Relaxed structures: MoSeTe

Shear strain was applied to MoSeTe between [1-100] and [0001]. The strain is the decrease of the right angle between them, in hundredths of a radian. Indices refer to the conventional cell of the ordered crystal (R3m). Only the atoms relaxed in the strained cells.

MoSeTe (R3m), relaxed in PBE+D3(BJ):
{"group": "R3m", "cell": {"a": 3.393, "c": 19.65}, "sites": [["Mo", "3a", 0, 0, 0.3288], ["Se", "3a", 0, 0, 0.58], ["Te", "3a", 0, 0, 0.7575]]}

MoSeTe (R3m), relaxed in r2SCAN+D3(BJ)-ATM:
{"group": "R3m", "cell": {"a": 3.426, "c": 20.438}, "sites": [["Mo", "3a", 0, 0, 0.6709], ["Se", "3a", 0, 0, 0.4158], ["Te", "3a", 0, 0, 0.247]]}

MoSeTe (R3m), +1.5% shear strain between [1-100] and [0001], relaxed in PBE+D3(BJ):
{"group": "Cm", "cell": {"a": 5.878, "b": 3.393, "c": 6.809, "beta": 105.86}, "sites": [["Mo", "2a", 0.171, 0.5, 0.0137], ["Se", "2a", 0.4161, 0, 0.2599], ["Te", "2a", 0.2465, 0, 0.7274]]}

MoSeTe (R3m), +3% shear strain between [1-100] and [0001], relaxed in PBE+D3(BJ):
{"group": "Cm", "cell": {"a": 5.878, "b": 3.393, "c": 6.781, "beta": 105.07}, "sites": [["Mo", "2a", 0.1708, 0.5, 0.0137], ["Se", "2a", 0.4124, 0, 0.2598], ["Te", "2a", 0.2505, 0, 0.7274]]}

MoSeTe (R3m), +4.5% shear strain between [1-100] and [0001], relaxed in PBE+D3(BJ):
{"group": "Cm", "cell": {"a": 5.879, "b": 3.393, "c": 6.753, "beta": 104.27}, "sites": [["Mo", "2a", 0.1706, 0.5, 0.0137], ["Se", "2a", 0.4087, 0, 0.2598], ["Te", "2a", 0.2544, 0, 0.7275]]}

MoSeTe (R3m), +4.5% shear strain between [1-100] and [0001], relaxed in r2SCAN+D3(BJ)-ATM:
{"group": "Cm", "cell": {"a": 5.936, "b": 3.426, "c": 7.01, "beta": 103.8}, "sites": [["Mo", "2a", 0.1703, 0.5, 0.0128], ["Se", "2a", 0.404, 0, 0.2473], ["Te", "2a", 0.2593, 0, 0.7409]]}
